Relaxed structures: Ag2CuSn

Films of Ag2CuSn with (010) faces were cut to different thicknesses. Each has the bulk's composition, and bare surfaces. Indices refer to the conventional cell of the ordered crystal (P21/m). The in-plane lattice was held at the bulk's, and all atoms relaxed.

Ag2CuSn (P21/m), relaxed in r2SCAN (VASP):
{"group": "P2_1/m", "cell": {"a": 4.91, "b": 4.565, "c": 6.185, "beta": 90.03}, "sites": [["Ag", "2e", 0.1836, 0.75, 0.9998], ["Ag", "2e", 0.3164, 0.25, 0.7357], ["Cu", "2e", 0.156, 0.75, 0.4976], ["Sn", "2e", 0.3108, 0.25, 0.2716]]}

The (010) surface of Ag2CuSn (P21/m), 4.5 Å film, relaxed in r2SCAN (VASP):
8
Lattice="6.1839 0.0167 0 -0.0153 4.9104 0 0 0 15.2735" pbc="T T F"
Sn 1.602 1.432 6.361
Ag 4.565 1.534 6.509
Ag 6.113 3.953 6.466
Cu 3.171 4.02 6.691
Cu 2.997 0.907 8.582
Ag 0.055 0.974 8.808
Ag 1.603 3.394 8.764
Sn 4.567 3.495 8.912

The (010) surface of Ag2CuSn (P21/m), 6.8 Å film, relaxed in r2SCAN (VASP):
12
Lattice="6.1839 0.0167 0 -0.0153 4.9104 0 0 0 17.5471" pbc="T T F"
Sn 1.676 1.588 6.269
Ag 0.095 4.02 6.407
Cu 2.964 4.13 6.647
Ag 4.55 1.543 6.652
Cu 2.871 0.783 8.774
Ag 0.165 0.861 8.774
Ag 1.618 3.226 8.774
Sn 4.555 3.561 8.774
Ag 4.55 1.543 10.895
Cu 2.964 4.13 10.9
Ag 0.095 4.02 11.14
Sn 1.676 1.588 11.278

The (010) surface of Ag2CuSn (P21/m), 9.1 Å film, relaxed in r2SCAN (VASP):
16
Lattice="6.1839 0.0167 0 -0.0153 4.9104 0 0 0 19.8206" pbc="T T F"
Sn 1.677 1.597 6.33
Ag 0.138 3.993 6.446
Ag 4.565 1.441 6.591
Cu 2.848 4.126 6.685
Sn 4.534 3.507 8.614
Cu 2.907 0.783 8.801
Ag 0.15 0.87 8.756
Ag 1.641 3.256 8.96
Ag 4.527 1.671 10.861
Cu 3.262 4.145 11.02
Ag 6.019 4.057 11.064
Sn 1.634 1.42 11.207
Cu 3.32 0.802 13.136
Ag 1.604 3.486 13.23
Ag 6.03 0.934 13.374
Sn 4.491 3.33 13.491
